Relaxed structures: In2GaAl3As6

In In2GaAl3As6, one Al atom in 9 was replaced by Ge or Tl. All runs used one cell of 36 atoms, in which the atoms and the lattice relaxed.

Ge substituting for Al in In2GaAl3As6 (P31m), 1 in 9, spin-polarized, relaxed in r2SCAN:
36
Lattice="3.5663 6.177 6.7427 7.137 -0.0035 -6.7419 -3.5715 6.1791 -6.7419" pbc="T T T"
Al 4.745 4.132 -10.114
Al 1.206 6.175 -10.114
Ge 4.739 8.208 -10.079
As 3.528 6.11 -9.221
In 7.127 4.126 -6.751
In 0.009 8.235 -6.751
Ga 3.561 6.168 -6.741
Ga 7.124 12.34 -6.74
As 4.692 8.127 -5.854
As 4.686 4.22 -5.83
As 1.311 6.169 -5.83
Al 1.17 2.027 -3.357
Al 4.717 4.156 -3.37
Al 1.24 6.163 -3.37
Al 8.361 6.192 -3.37
Al 4.737 8.206 -3.385
Al 1.182 10.337 -3.37
As 3.567 2.059 -2.654
As -0.001 4.118 -2.654
As 7.09 4.182 -2.651
As 0.077 8.231 -2.651
As 7.129 8.237 -2.665
As 3.569 10.292 -2.665
As 3.57 6.184 -2.487
In 7.128 4.126 -0.011
Ga 3.568 6.18 -0.007
In 0.009 8.236 -0.011
In 7.126 8.233 -0.025
In 3.567 10.288 -0.025
As 1.125 1.948 0.889
As 4.688 4.231 0.914
As 1.32 6.176 0.914
As 8.448 6.182 0.913
As 4.691 8.125 0.919
As 1.13 10.407 0.913
As 3.564 6.173 4.26

Ge substituting for Al in In2GaAl3As6 (P31m), 1 in 9, spin-polarized, relaxed in PBEsol:
36
Lattice="3.5649 6.1747 6.717 7.1299 -0.0001 -6.7169 -3.5651 6.1746 -6.7169" pbc="T T T"
Al 4.747 4.128 -10.076
Al 1.201 6.175 -10.076
Ge 4.736 8.204 -10.046
As 3.538 6.128 -9.198
In 7.121 4.132 -6.713
Ga 3.563 6.172 -6.717
In 0.018 8.233 -6.713
Ga 7.122 12.335 -6.702
As 4.68 4.217 -5.819
As 1.312 6.162 -5.819
As 4.692 8.126 -5.837
Al 4.713 4.146 -3.36
Al 1.234 6.155 -3.36
Al 8.365 6.191 -3.357
Al 4.735 8.201 -3.373
Al 1.179 10.34 -3.357
Al 1.17 2.027 -3.34
As 7.121 8.232 -2.655
As 3.568 10.283 -2.655
As 3.561 2.058 -2.635
As 0.002 4.113 -2.635
As 7.103 4.16 -2.647
As 0.052 8.231 -2.647
As 3.569 6.182 -2.483
In 7.127 4.123 -0.005
Ga 3.569 6.182 -0.012
In 0.007 8.233 -0.005
In 7.118 8.232 -0.024
In 3.57 10.281 -0.024
As 1.127 1.953 0.889
As 4.688 4.236 0.901
As 1.324 6.178 0.901
As 8.436 6.184 0.902
As 4.69 8.123 0.913
As 1.138 10.398 0.902
As 3.566 6.177 4.254

Tl substituting for Al in In2GaAl3As6 (P31m), 1 in 9, relaxed in r2SCAN:
36
Lattice="3.5702 6.1838 6.7768 7.1445 -0.0001 -6.7788 -3.5724 6.1873 -6.7788" pbc="T T T"
Al 4.739 4.137 -10.166
Al 1.213 6.172 -10.166
Tl 4.741 8.211 -10.177
As 3.489 6.043 -9.202
Ga 3.558 6.163 -6.738
As 4.698 8.137 -5.872
As 4.705 4.221 -5.846
As 1.303 6.185 -5.846
Al 1.173 2.031 -3.387
Al 4.727 4.17 -3.383
Al 1.248 6.179 -3.383
Al 8.362 6.207 -3.391
Al 4.743 8.215 -3.396
Al 1.194 10.345 -3.391
As 3.583 2.061 -2.7
As -0.007 4.133 -2.7
As 7.141 8.248 -2.675
As 3.573 10.308 -2.675
As 7.063 4.266 -2.601
As 0.163 8.249 -2.601
As 3.572 6.187 -2.495
In 3.609 2.059 -0.06
In -0.021 4.155 -0.06
In 7.135 4.142 0.027
Ga 3.57 6.184 -0.003
In 7.142 8.244 -0.023
In 0.02 8.25 0.027
In 3.568 10.307 -0.023
As 1.131 1.959 0.72
As 4.685 4.228 0.927
As 1.319 6.171 0.927
As 8.474 6.197 0.926
As 4.698 8.137 0.915
As 1.13 10.437 0.926
As 3.563 6.172 4.248
Ga 3.557 6.161 6.726

Tl substituting for Al in In2GaAl3As6 (P31m), 1 in 9, relaxed in PBEsol:
36
Lattice="3.5638 6.1727 6.7557 7.1318 -0.0005 -6.7575 -3.5663 6.176 -6.7575" pbc="T T T"
Al 4.73 4.129 -10.131
Al 1.211 6.161 -10.131
Tl 4.732 8.196 -10.149
As 3.486 6.037 -9.173
Ga 3.553 6.154 -6.717
As 4.691 8.125 -5.854
As 4.697 4.211 -5.832
As 1.298 6.174 -5.832
Al 1.171 2.027 -3.371
Al 4.72 4.162 -3.369
Al 1.245 6.169 -3.369
Al 8.346 6.193 -3.377
Al 4.734 8.2 -3.382
Al 1.191 10.325 -3.377
As 3.576 2.057 -2.693
As -0.007 4.126 -2.693
As 7.127 8.232 -2.665
As 3.566 10.289 -2.665
As 7.054 4.25 -2.59
As 0.153 8.234 -2.59
As 3.566 6.176 -2.486
In 3.603 2.055 -0.062
In -0.022 4.148 -0.062
In 7.122 4.135 0.031
Ga 3.564 6.173 -0.005
In 0.02 8.236 0.031
In 7.128 8.229 -0.022
In 3.563 10.287 -0.022
As 1.13 1.957 0.715
As 4.676 4.219 0.92
As 1.315 6.159 0.92
As 8.457 6.187 0.92
As 4.69 8.124 0.912
As 1.13 10.418 0.92
As 3.557 6.16 4.234
Ga 3.55 6.149 6.702
